Relaxed structures: CrB

In CrB, a fraction x of the Cr atoms was replaced by Mo. Every composition used one cell of 8 atoms with 4 of these sites, and the atoms and the lattice relaxed.

Cr3MoB4 (Cm), relaxed in PBEsol (VASP):
{"group": "Cm", "cell": {"a": 5.927, "b": 5.89, "c": 4.258, "beta": 110.44}, "sites": [["B", "2a", 0.0848, 0.5, 0.8616], ["B", "2a", 0.1007, 0, 0.878], ["B", "4b", 0.1553, 0.252, 0.1221], ["Cr", "2a", 0.4471, 0, 0.2854], ["Cr", "4b", 0.3031, 0.2535, 0.7142], ["Mo", "2a", 0.4506, 0.5, 0.3024]]}

CrMoB2 (Amm2), relaxed in r2SCAN (VASP):
{"group": "Amm2", "cell": {"a": 2.998, "b": 3.043, "c": 8.191}, "sites": [["B", "2a", 0, 0, 0.5569], ["B", "2b", 0.5, 0, 0.4349], ["Cr", "2a", 0, 0, 0.8594], ["Mo", "2b", 0.5, 0, 0.1488]]}

CrMoB2 (Amm2), relaxed in PBEsol (VASP):
{"group": "Amm2", "cell": {"a": 2.987, "b": 3.027, "c": 8.16}, "sites": [["B", "2a", 0, 0, 0.5572], ["B", "2b", 0.5, 0, 0.4347], ["Cr", "2a", 0, 0, 0.8594], ["Mo", "2b", 0.5, 0, 0.149]]}

CrMo3B4 (Cm), relaxed in PBEsol (VASP):
{"group": "Cm", "cell": {"a": 6.167, "b": 6.064, "c": 4.441, "beta": 110.36}, "sites": [["B", "2a", 0.3988, 0, 0.1137], ["B", "2a", 0.4095, 0.5, 0.1201], ["B", "4b", 0.3437, 0.2512, 0.8745], ["Cr", "2a", 0.0554, 0, 0.7238], ["Mo", "2a", 0.0517, 0.5, 0.7075], ["Mo", "4b", 0.1985, 0.2519, 0.293]]}

MoB (P21/m), relaxed in r2SCAN (VASP):
{"group": "P2_1/m", "cell": {"a": 3.149, "b": 3.085, "c": 4.536, "beta": 110.31}, "sites": [["B", "2e", 0.4404, 0.25, 0.8806], ["Mo", "2e", 0.1444, 0.25, 0.2888]]}

MoB (P21/m), relaxed in PBEsol (VASP):
{"group": "P2_1/m", "cell": {"a": 3.132, "b": 3.071, "c": 4.514, "beta": 110.3}, "sites": [["B", "2e", 0.4399, 0.75, 0.8799], ["Mo", "2e", 0.1446, 0.75, 0.2893]]}
